Computed properties of SrAgTaS4 (P21/m)

The starting structure is a calculated one from the Alexandria database (agm005053668).

How was it computed?
Structure relaxed by r2SCAN in our DFT code. Relaxed separately: the hybrid HSE06 (our DFT code) and PBEsol (our DFT code).

Computing times, on virtual CPUs of a shared AMD EPYC server
Method | k-points | One run
r2SCAN (our DFT code) | 5×4×4 | 1.9 min on 1 CPU
r2SCAN (VASP) | 5×4×4 | not given
PBEsol (our DFT code) | 5×4×4 | 66 s on 1 CPU
r2SCAN+D3(BJ)-ATM+SOC (our DFT code) | 5×4×4 | 63 s on 4 CPUs
HSE06 (our DFT code) | 5×4×4 | 71 s on 6 CPUs
HISS+SOC (our DFT code) | 3×2×2 | 2.8 min on 4 CPUs
One run is the wall time to compute the 14-atom cell from scratch, at fixed geometry with those k-points, plus any analysis of its bands, orbitals and charges, which differs between methods.

The formation energy's elemental references include the S8 molecule.

Where are the atoms?
{"space_group": "P21/m (No. 11)", "abc_angstrom": [6.224, 7.357, 7.957], "angles": [90, 103.57, 90], "sites": [["S", "2e", 0.105, 0.25, 0.9122], ["S", "2e", 0.0408, 0.25, 0.4222], ["S", "4f", 0.4857, 0.5101, 0.261], ["Sr", "2e", 0.7216, 0.25, 0.076], ["Ag", "2e", 0.2263, 0.75, 0.381], ["Ta", "2e", 0.2751, 0.25, 0.6886]]}

Sr has 6 S at 2.98 to 3.22 Å; Ta has 4 S at 2.27 to 2.28 Å; Ag has 4 S at 2.54 to 2.73 Å.

What does the calculation predict?
Property | r2SCAN | HSE06 | PBEsol
Band gap (eV) | 2.34 | 3.15 | 1.97
Formation energy (eV/atom) | −1.263 | −1.186 | −1.053
Volume per atom (Å³) | 25.30 | 26.90 | 24.23
Harmonic-mean electron mass (m_e) | 1.331 | n/a | 1.286
Harmonic-mean hole mass (m_e) | 1.37 | n/a | 1.14
Highest TO phonon at Γ (cm⁻¹) | n/a | n/a | 438

In r2SCAN the gap is indirect; the valence edge is mainly S p and Ag d. GAM in the program VASP disagrees on the harmonic-mean hole mass, giving 2.72 m_e.

What is known of its stability?
At 0 K, PBEsol finds it unstable, with imaginary vibration at the zone centre (down to 44i cm⁻¹).